Relaxed structures: NiAu8

Films of NiAu8 with (001) faces were cut to different thicknesses. Each has the bulk's composition, and bare surfaces. The in-plane lattice was held at the bulk's, and all atoms relaxed.

The (001) surface of NiAu8 (I4/mmm), 4.0 Å film, spin-polarized, relaxed in PBEsol (VASP):
18
Lattice="8.5706 0 0 0 8.5706 0 0 0 14.9961" pbc="T T F"
Au 1.437 1.437 6.43
Au 7.134 1.437 6.43
Au 1.437 7.134 6.43
Au 7.134 7.134 6.43
Au 4.285 1.506 6.543
Au 1.506 4.285 6.543
Au 7.065 4.285 6.543
Au 4.285 7.065 6.543
Ni 4.285 4.285 6.904
Ni 0 0 8.092
Au 2.78 0 8.453
Au 5.791 0 8.453
Au 0 2.78 8.453
Au 0 5.791 8.453
Au 2.849 2.849 8.566
Au 5.722 2.849 8.566
Au 2.849 5.722 8.566
Au 5.722 5.722 8.566

The (001) surface of NiAu8 (I4/mmm), 6.0 Å film, relaxed in PBEsol (VASP):
27
Lattice="8.5706 0 0 0 8.5706 0 0 0 16.9922" pbc="T T F"
Au 1.397 1.397 6.528
Au 7.173 1.397 6.528
Au 4.285 1.466 6.486
Au 1.466 4.285 6.486
Au 7.104 4.285 6.486
Au 4.285 7.104 6.486
Au 1.397 7.173 6.528
Au 7.173 7.173 6.528
Ni 4.285 4.285 6.789
Ni 0 0 8.496
Au 2.838 0 8.496
Au 5.733 0 8.496
Au 0 2.838 8.496
Au 2.872 2.872 8.496
Au 5.699 2.872 8.496
Au 0 5.733 8.496
Au 2.872 5.699 8.496
Au 5.699 5.699 8.496
Ni 4.285 4.285 10.203
Au 1.397 1.397 10.465
Au 7.173 1.397 10.465
Au 4.285 1.466 10.506
Au 1.466 4.285 10.506
Au 7.104 4.285 10.506
Au 4.285 7.104 10.506
Au 1.397 7.173 10.465
Au 7.173 7.173 10.465

The (001) surface of NiAu8 (I4/mmm), 8.0 Å film, relaxed in PBEsol (VASP):
36
Lattice="8.5706 0 0 0 8.5706 0 0 0 18.9883" pbc="T T F"
Au 1.405 1.405 6.522
Au 7.165 1.405 6.522
Au 4.285 1.522 6.495
Au 1.522 4.285 6.495
Au 7.049 4.285 6.495
Au 4.285 7.049 6.495
Au 1.405 7.165 6.522
Au 7.165 7.165 6.522
Ni 4.285 4.285 6.777
Ni 0 0 8.434
Au 2.848 0 8.463
Au 5.722 0 8.463
Au 0 2.848 8.463
Au 2.891 2.891 8.536
Au 5.679 2.891 8.536
Au 0 5.722 8.463
Au 2.891 5.679 8.536
Au 5.679 5.679 8.536
Au 1.394 1.394 10.452
Au 4.285 1.437 10.525
Au 7.176 1.394 10.452
Au 1.437 4.285 10.525
Au 7.134 4.285 10.525
Au 4.285 7.134 10.525
Au 1.394 7.176 10.452
Au 7.176 7.176 10.452
Ni 4.285 4.285 10.555
Ni 0 0 12.212
Au 2.764 0 12.494
Au 5.807 0 12.494
Au 0 2.764 12.494
Au 2.88 2.88 12.466
Au 5.691 2.88 12.466
Au 2.88 5.691 12.466
Au 5.691 5.691 12.466
Au 0 5.807 12.494
